Triclinic Sn3SiAs4S4 from first principles

This crystal was derived from SiAsS (P-1) by replacing 75% of the Si by Sn in an ordered pattern.

Method
HSE06+D3: hybrid DFT (VASP), gave the structure
r2SCAN+D3(BJ): meta-GGA DFT (VASP), relaxed for itself
PBE0-1/3: hybrid DFT (VASP), at the HSE06+D3 geometry

Computing times, on virtual CPUs of a shared Intel Xeon server
Method | k-points | One run
HSE06+D3 (VASP) | 3×3×2 | 5.4 min on 16 CPUs
r2SCAN+D3(BJ) (VASP) | 5×5×4 | 3.9 min on 6 CPUs
PBE0-1/3 (VASP) | 3×3×2 | 5.2 min on 12 CPUs
One run is the wall time to compute the 12-atom cell from scratch, at fixed geometry with those k-points, plus any analysis of its bands, orbitals and charges, which differs between methods. Semilocal runs correct the energies, forces and stresses of HSE06+D3 (VASP) for a coarse k-mesh, and a single run's time leaves them out.

The PBE0-1/3 k-mesh misses a band edge, which was reached by a step of 0.50 eV along the r2SCAN+D3(BJ) bands. The formation energy's elemental references include the S8 molecule. HSE06+D3 (VASP): In tests on layered crystals, this functional mostly had a layer's own lattice within 1%, but put the layers 2 to 3% too far apart. PBE0-1/3 is a global hybrid on PBE, with a third of exact exchange in place of PBE0's quarter. PBE0-1/3 typically makes a semiconductor's gap 1.1 eV too wide. The HSE06+D3 k-mesh is coarse, which can put its gap about 0.05 eV off.

Structure
The crystal is triclinic (P1). Its primitive cell in fractional coordinates:
a, b, c = 6.603, 7.078, 7.942 Å; α, β, γ = 87.04°, 108.88°, 70.75°
Sn 0.8844 0.6223 0.6169
Sn 0.3711 0.1259 0.13
Sn 0.6219 0.877 0.8778
Si 0.12 0.3784 0.3779
S 0.7658 0.4711 0.3498
S 0.2226 0.0011 0.8547
S 0.7702 0.0003 0.1533
S 0.2736 0.4935 0.6106
As 0.68 0.0212 0.5914
As 0.1732 0.516 0.1163
As 0.8209 0.4814 0.9058
As 0.2962 0.0118 0.4154

Properties
Property | HSE06+D3 | r2SCAN+D3(BJ) | PBE0-1/3
Band gap (eV) | 1.55 | 0.96 | 2.67
Formation energy (eV/atom) | n/a | −0.264 | n/a
Volume per atom (Å³) | 27.19 | 26.27 | n/a
Harmonic-mean electron mass (m_e) | n/a | 0.471 | n/a

In HSE06+D3 the gap is indirect. VdW-DF2 in the program VASP disagrees on the volume per atom, giving 30.07 Å³.